Relaxed structures: YVO4

In YVO4, a fraction x of the V atoms was replaced by P. Every composition used one cell of 12 atoms with 2 of these sites, and the atoms and the lattice relaxed.

YVO4 (I41/amd), relaxed in LDA+U (GPAW):
{"group": "I4_1/amd", "origin": 2, "cell": {"a": 7.016, "c": 6.187}, "sites": [["O", "16h", 0, 0.0649, 0.6992], ["V", "4a", 0, 0.25, 0.875], ["Y", "4b", 0, 0.25, 0.375]]}

Y2VPO8 (I-4m2), relaxed in LDA+U (GPAW):
{"group": "I-4m2", "cell": {"a": 6.921, "c": 6.076}, "sites": [["O", "8i", 0, 0.1751, 0.3405], ["O", "8i", 0, 0.3144, 0.9301], ["P", "2b", 0, 0, 0.5], ["V", "2d", 0, 0.5, 0.75], ["Y", "2a", 0, 0, 0], ["Y", "2c", 0, 0.5, 0.25]]}
